Relaxed structures from a DFT study of InGaZnO4 (R3m) with H on 6.25% of the O sites (3.1×10²¹ cm⁻³); crystal with Ga and Zn in separate layers, periodic array of neutral dopants, site beside 1 Ga and 3 Zn, at the undoped r2SCAN lattice

They can include metastable forms, forms that only their symmetry keeps from distorting, and reference structures, such as a clean host or a free molecule. Many lattices were held, and may come from another functional.

A doped cell (Ga4In4Zn4HO15), relaxed in r2SCAN on the undoped crystal's lattice:
{"group": "R3m", "cell": {"a": 6.621, "c": 25.765}, "sites": [["Ga", "3a", 0, 0, 0.0577], ["Ga", "9b", 0.167, 0.3341, 0.4024], ["H", "3a", 0, 0, 0.1591], ["In", "3a", 0, 0, 0.287], ["In", "9b", 0.0039, 0.502, 0.2806], ["O", "3a", 0, 0, 0.4031], ["O", "3a", 0, 0, 0.5741], ["O", "3a", 0, 0, 0.9866], ["O", "9b", 0.168, 0.336, 0.4792], ["O", "9b", 0.1704, 0.3407, 0.909], ["O", "9b", 0.171, 0.3419, 0.3271], ["O", "9b", 0.1753, 0.3506, 0.7417], ["Zn", "3a", 0, 0, 0.4981], ["Zn", "9b", 0.1694, 0.3389, 0.8328]]}
